Relaxed structures: W2V2S7Te

The amount of P in W2V2S7Te was varied, by putting it in place of one S atom (site 7 of 7) in cells of 36 and 12 atoms. In each cell the atoms and the lattice relaxed.

P substituting for S (site 7 of 7) in W2V2S7Te (P3m1), 4.76% P, spin-polarized, relaxed in PBE+D3(BJ) (VASP):
{"group": "P31m", "cell": {"a": 5.538, "c": 23.819}, "sites": [["P", "1a", 0, 0, 0.4366], ["S", "1a", 0, 0, 0.3049], ["S", "1a", 0, 0, 0.8222], ["S", "1a", 0, 0, 0.9448], ["S", "2b", "1/3", "2/3", 0.3046], ["S", "2b", "1/3", "2/3", 0.4349], ["S", "2b", "1/3", "2/3", 0.8222], ["S", "2b", "1/3", "2/3", 0.9448], ["S", "3c", 0, 0.6666, 0.063], ["S", "3c", 0, 0.6669, 0.1859], ["S", "3c", 0, 0.6692, 0.5514], ["Te", "3c", 0, 0.666, 0.699], ["V", "1a", 0, 0, 0.1243], ["V", "2b", "1/3", "2/3", 0.1244], ["V", "3c", 0, 0.6667, 0.8838], ["W", "1a", 0, 0, 0.6157], ["W", "2b", "1/3", "2/3", 0.615], ["W", "3c", 0, 0.6671, 0.37]]}

P substituting for S (site 7 of 7) in W2V2S7Te (P3m1), 14.3% P, spin-polarized, relaxed in PBE+D3(BJ) (VASP):
12
Lattice="-1.5995 2.7705 0 -1.5995 -2.7705 0 0 0 23.7447" pbc="T T T"
S -1.6 0.923 1.313
V 0 0 2.765
S -1.6 0.923 4.231
Te 0 0 7.155
W -1.6 0.923 9.148
S 0 0 10.676
P -1.6 0.923 13.366
W 0 0 14.94
S -1.6 0.923 16.518
S 0 0 19.321
V -1.6 0.923 20.787
S 0 0 22.248
